Relaxed structures: Bi2TiWO8

One point defect at a time was put into Bi2TiWO8: O vacancy (site 1 of 4); O vacancy (site 3 of 4); Bi vacancy (site 1 of 2). The perfect cell has 24 atoms. Its lattice was held, and the atoms relaxed.

A neutral O vacancy (site 3 of 4) in Bi2TiWO8 (C2), 24-atom cell, relaxed in PBE (VASP) (doubtful: the result may have an error that comes from the set-up or the analysis):
23
Lattice="-5.7256 -2.7951 -2.7662 5.7256 -2.7951 -2.7662 0 -4.5063 5.51" pbc="T T T"
O -2.33 -4.481 -4.038
O 0.632 -4.376 -3.82
Ti 1.655 -5.402 -2.809
W 3.871 -2.724 -2.69
O 0.462 -6.556 -1.996
O 2.456 -3.979 -1.805
O -3.193 -3.727 -1.348
O -2.49 -6.306 -1.232
O -0.561 -3.961 -0.869
Bi 1.406 -2.488 -0.077
Bi 1.353 -7.629 0.05
Bi 4.589 -5.079 -0.026
W -1.777 -5.039 -0.029
O -0.63 -1.223 0.634
O -0.563 -6.054 0.854
O -2.484 -3.834 1.199
O -3.241 -6.362 1.306
O 2.519 -6.202 1.691
O 5.149 -6.196 1.938
O 0.522 -3.597 1.954
Ti 1.722 -4.708 2.766
Bi -1.5 -6.9 3.036
O 0.605 -5.849 3.653

A neutral Bi vacancy (site 1 of 2) in Bi2TiWO8 (C2), 24-atom cell, spin-polarized, relaxed in PBE (VASP):
23
Lattice="-5.7256 -2.7951 -2.7662 5.7256 -2.7951 -2.7662 0 -4.5063 5.51" pbc="T T T"
O -2.275 -4.59 -4.002
O 3.131 -4.054 -3.805
O 0.384 -4.244 -3.348
Ti 1.723 -5.319 -2.772
Bi -1.372 -2.846 -2.745
O 0.384 -6.395 -2.195
O 5.098 -3.98 -1.971
O -3.421 -3.691 -1.592
O -2.275 -6.048 -1.542
O 2.304 -4.152 -1.185
O -0.628 -3.863 -0.806
W -1.755 -5.092 0.022
Bi 4.354 -4.997 -0.032
Bi 1.446 -2.524 -0.006
O -3.044 -6.465 0.951
O -0.498 -5.891 1.001
O -2.595 -3.79 1.027
O 5.227 -6.459 1.732
O 0.642 -3.507 1.729
O 2.681 -5.885 1.782
W 3.97 -7.257 2.71
Ti 1.62 -4.777 2.749
O 0.642 -6.047 3.77
